Relaxed structures: SrCaPd2Al4Si2

Biaxial strain was applied to SrCaPd2Al4Si2 in the (100) plane. Positive strain is tensile. Indices refer to the conventional cell of the ordered crystal (C2). The atoms and the rest of the lattice relaxed, so that the only stress is the imposed one.

SrCaPd2Al4Si2 (C2), -2.4% biaxial strain in the (100) plane, relaxed in r2SCAN:
{"group": "C2", "cell": {"a": 6.057, "b": 10.734, "c": 5.735, "beta": 92.67}, "sites": [["Al", "2a", 0, 0.6214, 0], ["Al", "2b", 0, 0.1134, 0.5], ["Al", "4c", 0.2422, 0.255, 0.2523], ["Ca", "2b", 0, 0.4997, 0.5], ["Pd", "4c", 0.2415, 0.2581, 0.7461], ["Si", "2a", 0, 0.3904, 0], ["Si", "2b", 0, 0.8836, 0.5], ["Sr", "2a", 0, 0.9967, 0]]}

SrCaPd2Al4Si2 (C2), -2.4% biaxial strain in the (100) plane, relaxed in PBEsol:
{"group": "C2", "cell": {"a": 6.0, "b": 10.728, "c": 5.677, "beta": 92.49}, "sites": [["Al", "2a", 0, 0.6217, 0], ["Al", "2b", 0, 0.1114, 0.5], ["Al", "4c", 0.2395, 0.2549, 0.2515], ["Ca", "2b", 0, 0.4999, 0.5], ["Pd", "4c", 0.2398, 0.2589, 0.7463], ["Si", "2a", 0, 0.3923, 0], ["Si", "2b", 0, 0.8827, 0.5], ["Sr", "2a", 0, 0.996, 0]]}

SrCaPd2Al4Si2 (C2), -2.4% biaxial strain in the (100) plane, relaxed in HSE06:
{"group": "C2", "cell": {"a": 6.057, "b": 10.74, "c": 5.73, "beta": 93.01}, "sites": [["Al", "2a", 0, 0.6206, 0], ["Al", "2b", 0, 0.1129, 0.5], ["Al", "4c", 0.2427, 0.2551, 0.2519], ["Ca", "2b", 0, 0.4995, 0.5], ["Pd", "4c", 0.2414, 0.2587, 0.746], ["Si", "2a", 0, 0.3904, 0], ["Si", "2b", 0, 0.8838, 0.5], ["Sr", "2a", 0, 0.9967, 0]]}

SrCaPd2Al4Si2 (C2), -1.2% biaxial strain in the (100) plane, relaxed in r2SCAN:
{"group": "C2", "cell": {"a": 5.977, "b": 10.866, "c": 5.806, "beta": 92.8}, "sites": [["Al", "2a", 0, 0.619, 0], ["Al", "2b", 0, 0.1154, 0.5], ["Al", "4c", 0.2471, 0.2552, 0.2527], ["Ca", "2b", 0, 0.4975, 0.5], ["Pd", "4c", 0.2458, 0.2582, 0.7465], ["Si", "2a", 0, 0.3886, 0], ["Si", "2b", 0, 0.8867, 0.5], ["Sr", "2a", 0, 0.9974, 0]]}

SrCaPd2Al4Si2 (C2), -1.2% biaxial strain in the (100) plane, relaxed in PBEsol:
{"group": "C2", "cell": {"a": 5.913, "b": 10.86, "c": 5.747, "beta": 92.61}, "sites": [["Al", "2a", 0, 0.6179, 0], ["Al", "2b", 0, 0.1145, 0.5], ["Al", "4c", 0.2472, 0.2551, 0.252], ["Ca", "2b", 0, 0.4969, 0.5], ["Pd", "4c", 0.2462, 0.259, 0.7471], ["Si", "2a", 0, 0.3894, 0], ["Si", "2b", 0, 0.8872, 0.5], ["Sr", "2a", 0, 0.9973, 0]]}

SrCaPd2Al4Si2 (C2), -1.2% biaxial strain in the (100) plane, relaxed in HSE06:
{"group": "C2", "cell": {"a": 5.979, "b": 10.872, "c": 5.801, "beta": 93.13}, "sites": [["Al", "2a", 0, 0.6183, 0], ["Al", "2b", 0, 0.1147, 0.5], ["Al", "4c", 0.2471, 0.2555, 0.2523], ["Ca", "2b", 0, 0.4974, 0.5], ["Pd", "4c", 0.2454, 0.2586, 0.7464], ["Si", "2a", 0, 0.3888, 0], ["Si", "2b", 0, 0.8867, 0.5], ["Sr", "2a", 0, 0.9973, 0]]}

SrCaPd2Al4Si2 (C2), +1.2% biaxial strain in the (100) plane, relaxed in r2SCAN:
{"group": "C2", "cell": {"a": 5.845, "b": 11.13, "c": 5.947, "beta": 92.98}, "sites": [["Al", "2a", 0, 0.6186, 0], ["Al", "2b", 0, 0.1158, 0.5], ["Al", "4c", 0.2487, 0.256, 0.2533], ["Ca", "2b", 0, 0.4955, 0.5], ["Pd", "4c", 0.2473, 0.258, 0.7459], ["Si", "2a", 0, 0.3882, 0], ["Si", "2b", 0, 0.8886, 0.5], ["Sr", "2a", 0, 0.9967, 0]]}

SrCaPd2Al4Si2 (C2), +1.2% biaxial strain in the (100) plane, relaxed in PBEsol:
{"group": "C2", "cell": {"a": 5.777, "b": 11.124, "c": 5.886, "beta": 92.74}, "sites": [["Al", "2a", 0, 0.6173, 0], ["Al", "2b", 0, 0.115, 0.5], ["Al", "4c", 0.2489, 0.2558, 0.2525], ["Ca", "2b", 0, 0.4948, 0.5], ["Pd", "4c", 0.2478, 0.259, 0.7467], ["Si", "2a", 0, 0.3891, 0], ["Si", "2b", 0, 0.8892, 0.5], ["Sr", "2a", 0, 0.9965, 0]]}

SrCaPd2Al4Si2 (C2), +1.2% biaxial strain in the (100) plane, relaxed in HSE06:
{"group": "C2", "cell": {"a": 5.849, "b": 11.136, "c": 5.942, "beta": 93.31}, "sites": [["Al", "2a", 0, 0.6178, 0], ["Al", "2b", 0, 0.1153, 0.5], ["Al", "4c", 0.2486, 0.2563, 0.2525], ["Ca", "2b", 0, 0.4952, 0.5], ["Pd", "4c", 0.247, 0.2584, 0.746], ["Si", "2a", 0, 0.3886, 0], ["Si", "2b", 0, 0.8885, 0.5], ["Sr", "2a", 0, 0.9964, 0]]}

SrCaPd2Al4Si2 (C2), +2.4% biaxial strain in the (100) plane, relaxed in r2SCAN:
{"group": "C2", "cell": {"a": 5.786, "b": 11.262, "c": 6.017, "beta": 93.07}, "sites": [["Al", "2a", 0, 0.6189, 0], ["Al", "2b", 0, 0.116, 0.5], ["Al", "4c", 0.2489, 0.2564, 0.2536], ["Ca", "2b", 0, 0.4946, 0.5], ["Pd", "4c", 0.2477, 0.2579, 0.7454], ["Si", "2a", 0, 0.388, 0], ["Si", "2b", 0, 0.8891, 0.5], ["Sr", "2a", 0, 0.9961, 0]]}

SrCaPd2Al4Si2 (C2), +2.4% biaxial strain in the (100) plane, relaxed in PBEsol:
{"group": "C2", "cell": {"a": 5.721, "b": 11.256, "c": 5.956, "beta": 92.83}, "sites": [["Al", "2a", 0, 0.6175, 0], ["Al", "2b", 0, 0.1152, 0.5], ["Al", "4c", 0.2492, 0.2561, 0.2527], ["Ca", "2b", 0, 0.4938, 0.5], ["Pd", "4c", 0.248, 0.259, 0.7464], ["Si", "2a", 0, 0.3889, 0], ["Si", "2b", 0, 0.8897, 0.5], ["Sr", "2a", 0, 0.996, 0]]}

SrCaPd2Al4Si2 (C2), +2.4% biaxial strain in the (100) plane, relaxed in HSE06:
{"group": "C2", "cell": {"a": 5.785, "b": 11.268, "c": 6.012, "beta": 93.41}, "sites": [["Al", "2a", 0, 0.6179, 0], ["Al", "2b", 0, 0.1155, 0.5], ["Al", "4c", 0.2489, 0.2568, 0.2527], ["Ca", "2b", 0, 0.4942, 0.5], ["Pd", "4c", 0.2475, 0.2583, 0.7457], ["Si", "2a", 0, 0.3886, 0], ["Si", "2b", 0, 0.8892, 0.5], ["Sr", "2a", 0, 0.9959, 0]]}

SrCaPd2Al4Si2 (C2), +2.4% biaxial strain in the (100) plane, other dimensions held, relaxed in r2SCAN:
{"group": "C2", "cell": {"a": 5.91, "b": 11.262, "c": 6.017, "beta": 92.95}, "sites": [["Al", "2a", 0, 0.6198, 0], ["Al", "2b", 0, 0.1164, 0.5], ["Al", "4c", 0.248, 0.2564, 0.2537], ["Ca", "2b", 0, 0.495, 0.5], ["Pd", "4c", 0.2467, 0.2579, 0.7452], ["Si", "2a", 0, 0.3877, 0], ["Si", "2b", 0, 0.8879, 0.5], ["Sr", "2a", 0, 0.9961, 0]]}

SrCaPd2Al4Si2 (C2), +2.4% biaxial strain in the (100) plane, other dimensions held, relaxed in PBEsol:
{"group": "C2", "cell": {"a": 5.844, "b": 11.256, "c": 5.956, "beta": 92.75}, "sites": [["Al", "2a", 0, 0.6184, 0], ["Al", "2b", 0, 0.1156, 0.5], ["Al", "4c", 0.2483, 0.2562, 0.2527], ["Ca", "2b", 0, 0.4941, 0.5], ["Pd", "4c", 0.2472, 0.2591, 0.7462], ["Si", "2a", 0, 0.3885, 0], ["Si", "2b", 0, 0.8883, 0.5], ["Sr", "2a", 0, 0.9959, 0]]}

SrCaPd2Al4Si2 (C2), +2.4% biaxial strain in the (100) plane, other dimensions held, relaxed in HSE06:
{"group": "C2", "cell": {"a": 5.916, "b": 11.268, "c": 6.012, "beta": 93.29}, "sites": [["Al", "2a", 0, 0.619, 0], ["Al", "2b", 0, 0.1157, 0.5], ["Al", "4c", 0.2479, 0.2569, 0.2528], ["Ca", "2b", 0, 0.4947, 0.5], ["Pd", "4c", 0.2462, 0.2583, 0.7452], ["Si", "2a", 0, 0.3882, 0], ["Si", "2b", 0, 0.8878, 0.5], ["Sr", "2a", 0, 0.9958, 0]]}
